Relaxed structures: ZrTi9Ge6

Biaxial strain was applied to ZrTi9Ge6 in the (010) plane. Positive strain is tensile. Indices refer to the conventional cell of the ordered crystal (Amm2). On the hexagonal axes of the simpler crystal in which Ti and Zr aren't told apart, (010) is of the type {10-10}. The atoms and the rest of the lattice relaxed, so that the only stress is the imposed one.

ZrTi9Ge6 (Amm2), relaxed in PBE (CP2K):
{"group": "Amm2", "cell": {"a": 5.253, "b": 13.422, "c": 7.546}, "sites": [["Ge", "2a", 0, 0, 0.6084], ["Ge", "2b", 0.5, 0, 0.3861], ["Ge", "4d", 0, 0.194, 0.1931], ["Ge", "4e", 0.5, 0.1995, 0.8071], ["Ti", "2a", 0, 0, 0.2382], ["Ti", "4d", 0, 0.1294, 0.8708], ["Ti", "4e", 0.5, 0.1276, 0.1278], ["Ti", "8f", 0.2494, 0.1652, 0.5005], ["Zr", "2b", 0.5, 0, 0.7675]]}

ZrTi9Ge6 (Amm2), -1.6% biaxial strain in the (010) plane, relaxed in PBEsol (GPAW):
{"group": "Amm2", "cell": {"a": 5.096, "b": 13.392, "c": 7.341}, "sites": [["Ge", "2a", 0, 0, 0.6049], ["Ge", "2b", 0.5, 0, 0.3891], ["Ge", "4d", 0, 0.1946, 0.1924], ["Ge", "4e", 0.5, 0.1994, 0.8081], ["Ti", "2a", 0, 0, 0.2294], ["Ti", "4d", 0, 0.1292, 0.8692], ["Ti", "4e", 0.5, 0.1278, 0.1301], ["Ti", "8f", 0.2496, 0.1643, 0.5005], ["Zr", "2b", 0.5, 0, 0.775]]}

ZrTi9Ge6 (Amm2), -1.6% biaxial strain in the (010) plane, relaxed in PBE (CP2K):
{"group": "Amm2", "cell": {"a": 5.169, "b": 13.557, "c": 7.425}, "sites": [["Ge", "2a", 0, 0, 0.6061], ["Ge", "2b", 0.5, 0, 0.3878], ["Ge", "4d", 0, 0.1941, 0.1922], ["Ge", "4e", 0.5, 0.1991, 0.8084], ["Ti", "2a", 0, 0, 0.2289], ["Ti", "4d", 0, 0.1296, 0.869], ["Ti", "4e", 0.5, 0.1282, 0.1303], ["Ti", "8f", 0.2496, 0.1643, 0.5005], ["Zr", "2b", 0.5, 0, 0.7754]]}

ZrTi9Ge6 (Amm2), -0.8% biaxial strain in the (010) plane, relaxed in PBEsol (GPAW):
{"group": "Amm2", "cell": {"a": 5.137, "b": 13.324, "c": 7.4}, "sites": [["Ge", "2a", 0, 0, 0.6061], ["Ge", "2b", 0.5, 0, 0.3882], ["Ge", "4d", 0, 0.1945, 0.193], ["Ge", "4e", 0.5, 0.1995, 0.8074], ["Ti", "2a", 0, 0, 0.2339], ["Ti", "4d", 0, 0.1292, 0.8701], ["Ti", "4e", 0.5, 0.1276, 0.1288], ["Ti", "8f", 0.2495, 0.1648, 0.5005], ["Zr", "2b", 0.5, 0, 0.771]]}

ZrTi9Ge6 (Amm2), -0.8% biaxial strain in the (010) plane, relaxed in PBE (CP2K):
{"group": "Amm2", "cell": {"a": 5.211, "b": 13.489, "c": 7.485}, "sites": [["Ge", "2a", 0, 0, 0.6072], ["Ge", "2b", 0.5, 0, 0.387], ["Ge", "4d", 0, 0.1941, 0.1927], ["Ge", "4e", 0.5, 0.1993, 0.8078], ["Ti", "2a", 0, 0, 0.2335], ["Ti", "4d", 0, 0.1295, 0.8699], ["Ti", "4e", 0.5, 0.1279, 0.1291], ["Ti", "8f", 0.2495, 0.1647, 0.5005], ["Zr", "2b", 0.5, 0, 0.7715]]}

ZrTi9Ge6 (Amm2), +0.8% biaxial strain in the (010) plane, relaxed in PBEsol (GPAW):
{"group": "Amm2", "cell": {"a": 5.22, "b": 13.19, "c": 7.52}, "sites": [["Ge", "2a", 0, 0, 0.6087], ["Ge", "2b", 0.5, 0, 0.3863], ["Ge", "4d", 0, 0.1944, 0.1941], ["Ge", "4e", 0.5, 0.2, 0.8061], ["Ti", "2a", 0, 0, 0.2433], ["Ti", "4d", 0, 0.1288, 0.8721], ["Ti", "4e", 0.5, 0.1269, 0.1262], ["Ti", "8f", 0.2494, 0.1657, 0.5005], ["Zr", "2b", 0.5, 0, 0.7629]]}

ZrTi9Ge6 (Amm2), +0.8% biaxial strain in the (010) plane, relaxed in PBE (CP2K):
{"group": "Amm2", "cell": {"a": 5.295, "b": 13.354, "c": 7.606}, "sites": [["Ge", "2a", 0, 0, 0.6097], ["Ge", "2b", 0.5, 0, 0.3851], ["Ge", "4d", 0, 0.194, 0.1936], ["Ge", "4e", 0.5, 0.1998, 0.8065], ["Ti", "2a", 0, 0, 0.2431], ["Ti", "4d", 0, 0.1292, 0.8719], ["Ti", "4e", 0.5, 0.1272, 0.1264], ["Ti", "8f", 0.2493, 0.1656, 0.5005], ["Zr", "2b", 0.5, 0, 0.7635]]}

ZrTi9Ge6 (Amm2), +1.6% biaxial strain in the (010) plane, relaxed in PBEsol (GPAW):
{"group": "Amm2", "cell": {"a": 5.261, "b": 13.122, "c": 7.579}, "sites": [["Ge", "2a", 0, 0, 0.39], ["Ge", "2b", 0.5, 0, 0.6148], ["Ge", "4d", 0, 0.1945, 0.8054], ["Ge", "4e", 0.5, 0.2002, 0.1946], ["Ti", "2a", 0, 0, 0.7518], ["Ti", "4d", 0, 0.1285, 0.1268], ["Ti", "4e", 0.5, 0.1265, 0.8753], ["Ti", "8f", 0.2493, 0.1661, 0.4995], ["Zr", "2b", 0.5, 0, 0.2412]]}

ZrTi9Ge6 (Amm2), +1.6% biaxial strain in the (010) plane, relaxed in r2SCAN (VASP):
{"group": "Amm2", "cell": {"a": 5.316, "b": 13.221, "c": 7.641}, "sites": [["Ge", "2a", 0, 0, 0.3888], ["Ge", "2b", 0.5, 0, 0.616], ["Ge", "4d", 0, 0.1939, 0.806], ["Ge", "4e", 0.5, 0.1998, 0.1941], ["Ti", "2a", 0, 0, 0.7501], ["Ti", "4d", 0, 0.1292, 0.1273], ["Ti", "4e", 0.5, 0.1271, 0.8746], ["Ti", "8f", 0.2492, 0.1661, 0.4997], ["Zr", "2b", 0.5, 0, 0.2425]]}

ZrTi9Ge6 (Amm2), +1.6% biaxial strain in the (010) plane, relaxed in PBE (CP2K):
{"group": "Amm2", "cell": {"a": 5.337, "b": 13.286, "c": 7.667}, "sites": [["Ge", "2a", 0, 0, 0.611], ["Ge", "2b", 0.5, 0, 0.3841], ["Ge", "4d", 0, 0.194, 0.194], ["Ge", "4e", 0.5, 0.2001, 0.8059], ["Ti", "2a", 0, 0, 0.2481], ["Ti", "4d", 0, 0.1289, 0.8729], ["Ti", "4e", 0.5, 0.1268, 0.1249], ["Ti", "8f", 0.2492, 0.166, 0.5004], ["Zr", "2b", 0.5, 0, 0.7595]]}

ZrTi9Ge6 (Amm2), +1.6% biaxial strain in the (010) plane, other dimensions held, relaxed in PBEsol (GPAW):
{"group": "Amm2", "cell": {"a": 5.261, "b": 13.257, "c": 7.579}, "sites": [["Ge", "2a", 0, 0, 0.6096], ["Ge", "2b", 0.5, 0, 0.3856], ["Ge", "4d", 0, 0.1942, 0.1939], ["Ge", "4e", 0.5, 0.1997, 0.8061], ["Ti", "2a", 0, 0, 0.2458], ["Ti", "4d", 0, 0.1293, 0.8718], ["Ti", "4e", 0.5, 0.1273, 0.1263], ["Ti", "8f", 0.2493, 0.1658, 0.5004], ["Zr", "2b", 0.5, 0, 0.761]]}

ZrTi9Ge6 (Amm2), +1.6% biaxial strain in the (010) plane, other dimensions held, relaxed in PBE (CP2K):
{"group": "Amm2", "cell": {"a": 5.337, "b": 13.422, "c": 7.667}, "sites": [["Ge", "2a", 0, 0, 0.6106], ["Ge", "2b", 0.5, 0, 0.3844], ["Ge", "4d", 0, 0.1937, 0.1934], ["Ge", "4e", 0.5, 0.1996, 0.8066], ["Ti", "2a", 0, 0, 0.2457], ["Ti", "4d", 0, 0.1297, 0.8715], ["Ti", "4e", 0.5, 0.1276, 0.1265], ["Ti", "8f", 0.2493, 0.1657, 0.5004], ["Zr", "2b", 0.5, 0, 0.7616]]}
